Relaxed structures: In7P5As2

A uniaxial stress strained In7P5As2 along [0001]. Positive strain is tensile. Indices refer to the conventional cell of the ordered crystal (R3m). On the cubic axes of the simpler crystal in which P and As aren't told apart, [0001] is of the type <111>. The atoms and the rest of the lattice relaxed, so that the only stress is the imposed one.

In7P5As2 (R3m), -2.4% uniaxial strain along [0001], relaxed in PBEsol (VASP):
{"group": "R3m", "cell": {"a": 4.224, "c": 70.285}, "sites": [["As", "3a", 0, 0, 0.108], ["As", "3a", 0, 0, 0.3918], ["In", "3a", 0, 0, 0.1451], ["In", "3a", 0, 0, 0.2856], ["In", "3a", 0, 0, 0.4288], ["In", "3a", 0, 0, 0.5721], ["In", "3a", 0, 0, 0.7126], ["In", "3a", 0, 0, 0.8586], ["In", "3a", 0, 0, 0.9991], ["P", "3a", 0, 0, 0.2497], ["P", "3a", 0, 0, 0.5362], ["P", "3a", 0, 0, 0.6767], ["P", "3a", 0, 0, 0.8226], ["P", "3a", 0, 0, 0.9632]]}

In7P5As2 (R3m), -1.2% uniaxial strain along [0001], relaxed in PBEsol (VASP):
{"group": "R3m", "cell": {"a": 4.211, "c": 71.149}, "sites": [["As", "3a", 0, 0, 0.608], ["As", "3a", 0, 0, 0.8919], ["In", "3a", 0, 0, 0.001], ["In", "3a", 0, 0, 0.1416], ["In", "3a", 0, 0, 0.2876], ["In", "3a", 0, 0, 0.4281], ["In", "3a", 0, 0, 0.5713], ["In", "3a", 0, 0, 0.7145], ["In", "3a", 0, 0, 0.8551], ["P", "3a", 0, 0, 0.0367], ["P", "3a", 0, 0, 0.1772], ["P", "3a", 0, 0, 0.3232], ["P", "3a", 0, 0, 0.4637], ["P", "3a", 0, 0, 0.7502]]}

In7P5As2 (R3m), +1.2% uniaxial strain along [0001], relaxed in PBEsol (VASP):
{"group": "R3m", "cell": {"a": 4.188, "c": 72.877}, "sites": [["As", "3a", 0, 0, 0.1084], ["As", "3a", 0, 0, 0.3922], ["In", "3a", 0, 0, 0.1447], ["In", "3a", 0, 0, 0.2852], ["In", "3a", 0, 0, 0.4284], ["In", "3a", 0, 0, 0.5717], ["In", "3a", 0, 0, 0.7122], ["In", "3a", 0, 0, 0.8582], ["In", "3a", 0, 0, 0.9987], ["P", "3a", 0, 0, 0.2501], ["P", "3a", 0, 0, 0.5365], ["P", "3a", 0, 0, 0.6771], ["P", "3a", 0, 0, 0.823], ["P", "3a", 0, 0, 0.9636]]}

In7P5As2 (R3m), +2.4% uniaxial strain along [0001], relaxed in PBEsol (VASP):
{"group": "R3m", "cell": {"a": 4.177, "c": 73.741}, "sites": [["As", "3a", 0, 0, 0.6077], ["As", "3a", 0, 0, 0.8915], ["In", "3a", 0, 0, 0.0014], ["In", "3a", 0, 0, 0.1419], ["In", "3a", 0, 0, 0.2879], ["In", "3a", 0, 0, 0.4284], ["In", "3a", 0, 0, 0.5717], ["In", "3a", 0, 0, 0.7149], ["In", "3a", 0, 0, 0.8554], ["P", "3a", 0, 0, 0.0363], ["P", "3a", 0, 0, 0.1769], ["P", "3a", 0, 0, 0.3228], ["P", "3a", 0, 0, 0.4633], ["P", "3a", 0, 0, 0.7498]]}

In7P5As2 (R3m), +2.4% uniaxial strain along [0001], other dimensions held, relaxed in PBEsol (VASP):
{"group": "R3m", "cell": {"a": 4.199, "c": 73.741}, "sites": [["As", "3a", 0, 0, 0.6078], ["As", "3a", 0, 0, 0.8916], ["In", "3a", 0, 0, 0.0013], ["In", "3a", 0, 0, 0.1419], ["In", "3a", 0, 0, 0.2879], ["In", "3a", 0, 0, 0.4283], ["In", "3a", 0, 0, 0.5716], ["In", "3a", 0, 0, 0.7148], ["In", "3a", 0, 0, 0.8554], ["P", "3a", 0, 0, 0.0364], ["P", "3a", 0, 0, 0.1769], ["P", "3a", 0, 0, 0.3228], ["P", "3a", 0, 0, 0.4634], ["P", "3a", 0, 0, 0.7499]]}
